Relaxed structures: BP

Biaxial strain was applied to BP in the (11-20) plane. Positive strain is tensile. The atoms and the rest of the lattice relaxed, so that the only stress is the imposed one.

BP (P63mc), -1.2% biaxial strain in the (11-20) plane, relaxed in PBEsol (Quantum ESPRESSO):
{"group": "Cmc2_1", "cell": {"a": 3.189, "b": 5.441, "c": 5.212}, "sites": [["B", "4a", 0, 0.3326, 0.9998], ["P", "4a", 0, 0.3329, 0.6252]]}

BP (P63mc), -1.2% biaxial strain in the (11-20) plane, relaxed in WC (GPAW):
{"group": "Cmc2_1", "cell": {"a": 3.19, "b": 5.444, "c": 5.215}, "sites": [["B", "4a", 0, 0.3327, 0.9998], ["P", "4a", 0, 0.3329, 0.6252]]}

BP (P63mc), -1.2% biaxial strain in the (11-20) plane, relaxed in rSCAN (VASP):
{"group": "Cmc2_1", "cell": {"a": 3.191, "b": 5.448, "c": 5.22}, "sites": [["B", "4a", 0, 0.3328, 0.9998], ["P", "4a", 0, 0.3329, 0.6252]]}

BP (P63mc), -2.4% biaxial strain in the (11-20) plane, relaxed in PBEsol (Quantum ESPRESSO):
{"group": "Cmc2_1", "cell": {"a": 3.199, "b": 5.375, "c": 5.148}, "sites": [["B", "4a", 0, 0.3318, 0.0002], ["P", "4a", 0, 0.3323, 0.6248]]}

BP (P63mc), -2.4% biaxial strain in the (11-20) plane, relaxed in WC (GPAW):
{"group": "Cmc2_1", "cell": {"a": 3.201, "b": 5.378, "c": 5.151}, "sites": [["B", "4a", 0, 0.3318, 0.0002], ["P", "4a", 0, 0.3323, 0.6248]]}

BP (P63mc), -2.4% biaxial strain in the (11-20) plane, relaxed in rSCAN (VASP):
{"group": "Cmc2_1", "cell": {"a": 3.199, "b": 5.381, "c": 5.156}, "sites": [["B", "4a", 0, 0.332, 0.0001], ["P", "4a", 0, 0.3325, 0.6249]]}

BP (P63mc), -3.6% biaxial strain in the (11-20) plane, relaxed in PBEsol (Quantum ESPRESSO):
{"group": "Cmc2_1", "cell": {"a": 3.213, "b": 5.309, "c": 5.085}, "sites": [["B", "4a", 0, 0.3306, 0.0007], ["P", "4a", 0, 0.3317, 0.6243]]}

BP (P63mc), -3.6% biaxial strain in the (11-20) plane, relaxed in WC (GPAW):
{"group": "Cmc2_1", "cell": {"a": 3.214, "b": 5.311, "c": 5.088}, "sites": [["B", "4a", 0, 0.3307, 0.0007], ["P", "4a", 0, 0.3317, 0.6243]]}

BP (P63mc), -3.6% biaxial strain in the (11-20) plane, relaxed in rSCAN (VASP):
{"group": "Cmc2_1", "cell": {"a": 3.209, "b": 5.315, "c": 5.093}, "sites": [["B", "4a", 0, 0.3311, 0.0005], ["P", "4a", 0, 0.332, 0.6245]]}

BP (P63mc), -3.6% biaxial strain in the (11-20) plane, other dimensions held, relaxed in PBEsol (Quantum ESPRESSO):
{"group": "Cmc2_1", "cell": {"a": 3.18, "b": 5.309, "c": 5.085}, "sites": [["B", "4a", 0, 0.3312, 0.0004], ["P", "4a", 0, 0.3322, 0.6246]]}

BP (P63mc), -3.6% biaxial strain in the (11-20) plane, other dimensions held, relaxed in WC (GPAW):
{"group": "Cmc2_1", "cell": {"a": 3.181, "b": 5.311, "c": 5.088}, "sites": [["B", "4a", 0, 0.3312, 0.0004], ["P", "4a", 0, 0.3321, 0.6246]]}

BP (P63mc), -3.6% biaxial strain in the (11-20) plane, other dimensions held, relaxed in rSCAN (VASP):
{"group": "Cmc2_1", "cell": {"a": 3.183, "b": 5.315, "c": 5.093}, "sites": [["B", "4a", 0, 0.3315, 0.0003], ["P", "4a", 0, 0.3322, 0.6247]]}
